Relaxed structures: WO3

In WO3, one W atom in 8 was replaced by Nb, Mo or Ta. All runs used one cell of 32 atoms, in which the atoms and the lattice relaxed.

WO3 (P212121), relaxed in PBEsol:
{"group": "P2_12_12_1", "cell": {"a": 5.296, "b": 5.346, "c": 7.708}, "sites": [["O", "4a", 0.0059, 0.2476, 0.525], ["O", "4a", 0.0064, 0.24, 0.975], ["O", "4a", 0.2023, 0.4989, 0.2441], ["W", "4a", 0.2294, 0.4994, 0.969]]}

WO3 (P212121), relaxed in r2SCAN:
{"group": "P2_12_12_1", "cell": {"a": 5.196, "b": 5.288, "c": 7.74}, "sites": [["O", "4a", 0.0296, 0.278, 0.4668], ["O", "4a", 0.0357, 0.2864, 0.0331], ["O", "4a", 0.184, 0.0076, 0.7558], ["W", "4a", 0.2353, 0.0027, 0.0362]]}

WO3 (P212121), relaxed in HSE06:
{"group": "P2_12_12_1", "cell": {"a": 5.295, "b": 5.318, "c": 7.793}, "sites": [["O", "4a", 0.0084, 0.2591, 0.4807], ["O", "4a", 0.016, 0.2661, 0.0193], ["O", "4a", 0.2147, 0.0015, 0.754], ["W", "4a", 0.2293, 0.0015, 0.0337]]}

WO3 (P212121), relaxed in HISS:
{"group": "P2_12_12_1", "cell": {"a": 5.285, "b": 5.302, "c": 7.719}, "sites": [["O", "4a", 0.0014, 0.2508, 0.4823], ["O", "4a", 0.0064, 0.2573, 0.0177], ["O", "4a", 0.2186, 0.0004, 0.7544], ["W", "4a", 0.2269, 0.0005, 0.0323]]}

Nb substituting for W in WO3 (P212121), 1 in 8, relaxed in PBEsol:
32
Lattice="-5.3505 5.3527 -0.0004 -5.3744 -5.3765 0.0014 5.3617 0.0106 7.793" pbc="T T T"
O -5.358 -3.998 0.047
O -7.96 -1.382 0.011
O -5.356 1.328 0
O -5.363 -1.384 0.075
O -5.353 3.945 0.098
W -4.159 -0.041 0.199
Nb -9.386 -0.071 0.267
O -6.746 2.632 1.918
O -1.407 2.617 1.918
O -3.967 0.024 1.963
O 1.406 0.022 2.085
W -1.287 -2.607 3.677
W -1.332 2.804 3.674
O -5.357 -1.357 3.783
O 0.004 -1.348 3.839
O -2.696 -1.374 3.89
O -5.368 1.303 3.866
O -0.023 1.34 3.925
O -2.692 4.002 3.916
O -2.675 -4.025 4.009
O -2.663 1.325 3.97
W -3.966 0.063 4.101
W 1.35 0.141 4.101
O -1.279 -2.68 5.789
O -4.076 -0.064 5.849
O -1.28 2.734 5.782
O 1.279 -0.053 5.88
W -1.412 -2.799 7.555
W -1.408 2.719 7.551
O -2.621 1.348 7.738
O 2.674 1.306 7.682
O 2.681 -1.314 7.75

Nb substituting for W in WO3 (P212121), 1 in 8, relaxed in r2SCAN:
32
Lattice="-5.3325 5.3392 0.0007 -5.3208 -5.3275 0.0028 5.3241 -0.0073 7.8077" pbc="T T T"
O -7.887 -1.338 0.02
O -5.311 -3.952 0.051
O -5.309 -1.354 0.249
W -4.102 -0.011 0.238
Nb -9.304 -0.027 0.317
O -5.327 3.935 0.277
O -1.514 -2.829 1.925
O -1.528 2.483 1.926
O -3.822 0.163 1.961
O -3.792 -5.175 2.098
W -1.306 -2.589 3.644
O -5.321 -1.343 3.619
W -1.342 2.767 3.643
O 0.001 -1.35 3.664
O -2.692 -1.366 3.897
O -5.356 1.299 3.88
O -0.038 1.314 3.934
O -2.696 3.969 3.922
W 1.336 0.113 4.149
O -2.648 -4.001 4.203
W -3.977 0.074 4.154
O -2.659 1.317 4.152
O -1.136 -2.531 5.805
O -1.147 2.856 5.795
O -4.178 -0.172 5.863
O 1.147 -0.181 5.885
W -1.371 -2.758 7.529
O 2.652 1.303 7.521
W -1.385 2.72 7.528
O -2.611 1.361 7.571
O 2.683 -1.298 7.759
O 0.009 1.336 7.802

Nb substituting for W in WO3 (P212121), 1 in 8, relaxed in HSE06:
32
Lattice="-5.3179 5.3176 -0.0022 -5.3263 -5.3259 0.0002 5.3235 0.0025 7.9186" pbc="T T T"
O -5.324 -3.957 0.028
O -7.908 -1.37 0.027
O -5.319 -1.352 0.076
O -5.32 3.943 0.098
W -4.104 -0.016 0.244
Nb -9.261 -0.004 0.339
O -3.949 0.048 1.97
O -6.698 2.608 1.972
O -1.4 2.581 1.972
O -3.924 -5.272 2.112
W -1.299 -2.601 3.693
W -1.34 2.747 3.689
O -5.315 -1.359 3.836
O -2.682 -1.37 3.936
O 0.003 -1.357 3.885
O -5.339 1.284 3.943
O -2.653 1.3 4.041
O -0.03 1.311 4.001
O -2.679 3.956 3.96
O -2.652 -4.006 4.083
W -3.967 0.047 4.214
W 1.329 0.104 4.21
O -1.268 -2.636 5.895
O -4.042 -0.069 5.924
O 1.263 -0.067 5.945
O -1.268 2.743 5.891
W -1.375 -2.754 7.623
W -1.353 2.74 7.624
O 2.656 1.297 7.789
O 2.662 -1.304 7.879
O 0.012 1.334 7.902
O -2.586 1.359 7.867

Mo substituting for W in WO3 (P212121), 1 in 8, relaxed in PBEsol (doubtful: the cells may differ in a second way, such as a distortion that only some of them made, so their differences needn't come from the stated change):
32
Lattice="-5.4482 5.458 -0.0025 -5.4421 -5.452 0.0016 5.4461 -0.0058 7.4082" pbc="T T T"
O -5.531 -4.085 0.148
Mo -9.882 0.01 0.067
W -4.396 0.006 0.061
O -5.534 1.375 0.136
O -5.564 -1.337 0.157
O -5.568 4.126 0.165
O -9.322 0.018 1.834
O -1.569 -2.743 1.852
O -3.875 0.014 1.85
O -1.572 2.714 1.851
O -5.332 -1.374 3.535
O 0.112 -1.374 3.534
O -5.338 1.372 3.554
O 0.107 1.366 3.553
W -1.036 -2.729 3.667
W -1.039 2.726 3.665
W -3.765 0 3.774
W 1.681 -0.003 3.759
O -2.614 4.101 3.835
O -2.613 -4.098 3.858
O -2.61 -1.354 3.852
O -2.616 1.358 3.871
O 1.162 -0.016 5.549
O -1.137 -2.721 5.559
O -4.303 -0.013 5.555
O -1.14 2.749 5.558
O -2.816 1.353 7.228
O 2.635 1.352 7.242
O -2.847 -1.388 7.25
O 2.605 -1.393 7.263
W -1.693 -2.714 7.369
W -1.695 2.706 7.367

Mo substituting for W in WO3 (P212121), 1 in 8, relaxed in r2SCAN (doubtful: the cells may differ in a second way, such as a distortion that only some of them made, so their differences needn't come from the stated change):
32
Lattice="-5.4235 5.4659 -0.0186 -5.4229 -5.4653 0.0184 5.4236 -0.0255 7.3142" pbc="T T T"
Mo -9.873 0.023 0.069
W -4.412 0.016 0.062
O -5.637 -1.247 0.233
O -5.431 1.455 0.227
O -5.641 4.233 0.23
O -5.424 -4.009 0.259
O -1.677 -2.75 1.847
O -9.163 -0.02 1.804
O -3.743 -0.02 1.819
O -1.677 2.721 1.829
O -5.302 -1.396 3.423
O 0.118 -1.395 3.421
O -5.311 1.363 3.416
O 0.111 1.361 3.415
W -1.006 -2.746 3.614
W -1.006 2.722 3.596
W -3.721 -0.012 3.727
W 1.702 -0.013 3.711
O -2.601 -4.119 3.899
O -2.592 -1.362 3.905
O -2.601 1.347 3.894
O -2.593 4.104 3.873
O -1.02 -2.745 5.51
O -4.403 -0.009 5.478
O 1.041 -0.012 5.471
O -1.019 2.739 5.491
O -2.935 -1.52 7.069
O 2.497 -1.515 7.088
O -2.717 1.248 7.055
O 2.707 1.249 7.077
W -1.716 2.673 7.248
W -1.72 -2.762 7.267

Ta substituting for W in WO3 (P212121), 1 in 8, relaxed in PBEsol:
32
Lattice="-5.4023 5.4038 -0.0009 -5.3853 -5.3868 0.0003 5.3942 -0.0094 7.7007" pbc="T T T"
O -5.407 -4.028 0.044
O -8.032 -1.389 0.004
O -5.413 -1.379 0.026
O -5.429 1.345 0.011
O -8.045 1.371 0.008
O -5.413 3.983 0.045
Ta -9.419 -0.025 0.183
W -4.248 -0.005 0.15
O -4.024 -0.001 1.938
O -6.761 2.705 1.901
O -1.402 2.679 1.899
O 1.367 -0.014 2.052
W -1.145 -2.721 3.674
W -1.372 2.89 3.672
O -5.381 -1.322 3.786
O 0.018 -1.348 3.847
O -5.36 1.329 3.795
O -2.676 -4.015 3.913
O -2.663 -1.374 3.867
O -2.671 1.352 3.873
O -0.023 1.386 3.886
O -2.716 4.071 3.868
W -3.846 -0.021 4.002
W 1.329 0.198 4.001
O -1.308 -2.735 5.725
O -1.35 2.726 5.723
O -4.06 -0.021 5.774
O 1.307 -0.02 5.808
W -1.425 -2.836 7.512
W -1.463 2.793 7.511
O 2.664 1.292 7.639
O 2.67 -1.339 7.661

Ta substituting for W in WO3 (P212121), 1 in 8, relaxed in r2SCAN:
32
Lattice="-5.4082 5.4118 0.0058 -5.3712 -5.3748 -0.0008 5.3861 -0.0138 7.6893" pbc="T T T"
O -8.006 -1.371 0.006
O -5.444 1.343 0.031
O -5.408 -4.037 0.05
O -5.396 -1.377 0.097
O -5.416 3.978 0.115
Ta -9.383 -0.054 0.194
W -4.261 0.012 0.165
O -1.411 -2.728 1.903
O -3.969 0.044 1.934
O -1.46 2.641 1.905
O -3.95 -5.359 2.048
W -1.122 -2.708 3.657
O -5.471 -1.214 3.719
W -1.4 2.915 3.661
O -0.075 -1.251 3.777
O -5.269 1.441 3.778
O -2.754 -1.452 3.881
O -2.581 1.266 3.936
O 0.07 1.485 3.87
O -2.813 3.986 3.876
O -2.579 -4.093 3.974
W -3.829 -0.03 4.01
W 1.33 0.224 4.005
O -1.25 -2.687 5.722
O -1.307 2.768 5.721
O -4.115 -0.042 5.767
O 1.246 -0.049 5.795
W -1.396 -2.86 7.492
W -1.491 2.81 7.495
O 2.673 -1.322 7.629
O 2.643 1.305 7.561
O -2.678 1.387 7.639
